Crystal record: Ag2AlGaS2Te2 (P1)

This crystal was modelled from AgAlSTe (Cc) by replacing 50% of the Al by Ga in an ordered pattern.

Method
The geometry is from r2SCAN (our DFT code, 500 eV cutoff). Single-point runs followed with G0W0@r2SCAN (VASP). Values from PBEsol (our DFT code) follow a separate relaxation.

Computing times, on virtual CPUs of a shared AMD EPYC server
Method | k-points | One run
r2SCAN (our DFT code) | 5×5×5 | 2.7 min on 1 CPU
PBEsol (our DFT code) | 5×5×5 | 95 s on 1 CPU
r2SCAN+D3(BJ)+SOC (our DFT code) | 5×5×5 | 2.9 min on 2 CPUs
DD-r2SCANH (VASP) | 3×3×3 | not given
HSE06 (VASP) | 3×3×3 | not given
G0W0@r2SCAN (VASP) | 3×3×3 | not given
evGW@r2SCAN (VASP) | 2×2×2 | not given
One run is the wall time to compute the 8-atom cell from scratch, at fixed geometry with those k-points, plus any analysis of its bands, orbitals and charges, which differs between methods. One run of DD-r2SCANH (VASP) leaves out the run for its permittivity. Semilocal runs correct the energies, forces and stresses of HSE06 (VASP) for a coarse k-mesh, and a single run's time leaves them out.

The G0W0@r2SCAN gap is rough, as its basis and k-mesh aren't fully converged. Spin-orbit coupling is left out of the properties listed below, though the crystal holds Te. The formation energy's elemental references include the S8 molecule.

Structure
The crystal is triclinic (P1). Its primitive cell in extended XYZ format, in Å:
8
Lattice="4.2804 -4.2947 -0.0017 4.2762 4.2905 0.0131 -4.0314 0.0119 5.5894" pbc="T T T"
Ga 2.578 -0.951 2.785
Al 0.598 0.931 5.588
S 4.436 -0.873 1.397
S 2.401 0.886 4.201
Ag 0.237 -2.988 5.58
Ag 2.275 3.032 2.806
Te -1.617 1.156 4.197
Te 0.397 -1.148 1.356

Stability
At 0 K, r2SCAN finds no imaginary vibration at the zone centre.

Properties
Property | r2SCAN | G0W0@r2SCAN | PBEsol
Band gap (eV) | 1.47 | 2.10 | 0.89
Formation energy (eV/atom) | −0.560 | n/a | −0.428
Volume per atom (Å³) | 25.69 | n/a | 24.95
Mean static permittivity | 9.9 | n/a | n/a
Bulk modulus (GPa) | n/a | n/a | 59
Harmonic-mean electron mass (m_e) | 0.161 | n/a | 0.118

In r2SCAN the gap is direct; the valence edge is mainly Te p, S p and Ag d. evGW@r2SCAN tends to overestimate gaps. The self-consistent evGW@r2SCAN in the program VASP gives a band gap of 2.29 eV.